Computed properties of Tl2InBr3 (Cmmm)

The starting structure is that of TlBr (Pm-3m), with 1/3 of the Tl replaced by In in one ordered arrangement.

PBEsol: plane-wave DFT (Quantum ESPRESSO), gave the structure
HSE06@PBE: hybrid DFT (GPAW), at the PBEsol geometry
PET-MAD-S 1.6: machine-learned potential, relaxed for itself

Computing times, on virtual CPUs of a shared server
Method | k-points | One run
PBEsol (Quantum ESPRESSO) | 5×5×7 | 4.5 min on 4 CPUs
HSE06@PBE (GPAW) | 3×3×4 | not given
PET-MAD-S 1.6 | n/a | under 1 s on 1 CPU
One run is the wall time to compute the 6-atom cell from scratch, at fixed geometry with those k-points, plus any analysis of its bands, orbitals and charges, which differs between methods.

A machine-learned potential finds that this structure, once disturbed, distorts and gains at least 20 meV per atom. Spin-orbit coupling is left out of the properties listed below, though the crystal holds Tl. The formation energy's elemental references include the Br2 molecule.

Band gap (eV): PBEsol gives 1.10, HSE06@PBE gives 1.73
Formation energy (eV/atom): PBEsol gives −0.829, PET-MAD-S 1.6 gives −0.994
Volume per atom (Å³): PBEsol gives 29.67, PET-MAD-S 1.6 gives 31.94
Bulk modulus (GPa): PET-MAD-S 1.6 gives 20

In PBEsol the gap is direct; the valence edge is mainly Br p and In s; the conduction edge is mainly Tl p and In p.

At 0 K, PET-MAD-S 1.6 finds it unstable, with imaginary vibration at the zone centre (down to 25i cm⁻¹).

data_Tl2InBr3
_symmetry_space_group_name_H-M 'Cmmm'
_symmetry_Int_Tables_number 65
_cell_length_a 5.515
_cell_length_b 16.557
_cell_length_c 3.898
_cell_angle_alpha 90
_cell_angle_beta 90
_cell_angle_gamma 90
loop_
_atom_site_label
_atom_site_fract_x
_atom_site_fract_y
_atom_site_fract_z
Br1 0 0.1661 0.5
Br2 0 0.5 0.5
In1 0 0 0
Tl1 0 0.3337 0